Relaxed structures: SiO2

Biaxial strain was applied to SiO2 in the (10-10) plane. Positive strain is tensile. The atoms and the rest of the lattice relaxed, so that the only stress is the imposed one.

SiO2 (P6222), -0.8% biaxial strain in the (10-10) plane, relaxed in PBE (VASP):
{"group": "C222", "cell": {"a": 5.066, "b": 8.917, "c": 5.543}, "sites": [["O", "4h", 0, 0.2074, 0.5], ["O", "8l", 0.1887, 0.3956, 0.166], ["Si", "2b", 0, 0.5, 0], ["Si", "4k", 0.25, 0.25, 0.3318]]}

SiO2 (P6222), +0.8% biaxial strain in the (10-10) plane, relaxed in PBE (VASP):
{"group": "C222", "cell": {"a": 5.148, "b": 8.774, "c": 5.633}, "sites": [["O", "4h", 0, 0.2091, 0.5], ["O", "8l", 0.1866, 0.3961, 0.1672], ["Si", "2b", 0, 0.5, 0], ["Si", "4k", 0.25, 0.25, 0.3348]]}

SiO2 (P6222), +1.6% biaxial strain in the (10-10) plane, relaxed in PBE (VASP):
{"group": "C222", "cell": {"a": 5.189, "b": 8.702, "c": 5.677}, "sites": [["O", "4g", 0, 0.21, 0], ["O", "8l", 0.1857, 0.3964, 0.6678], ["Si", "2c", 0, 0.5, 0.5], ["Si", "4k", 0.25, 0.25, 0.8362]]}

SiO2 (P6222), +1.6% biaxial strain in the (10-10) plane, other dimensions held, relaxed in PBE (VASP):
{"group": "C222", "cell": {"a": 5.189, "b": 8.846, "c": 5.677}, "sites": [["O", "4g", 0, 0.211, 0], ["O", "8l", 0.1838, 0.3951, 0.6672], ["Si", "2c", 0, 0.5, 0.5], ["Si", "4k", 0.25, 0.25, 0.8347]]}
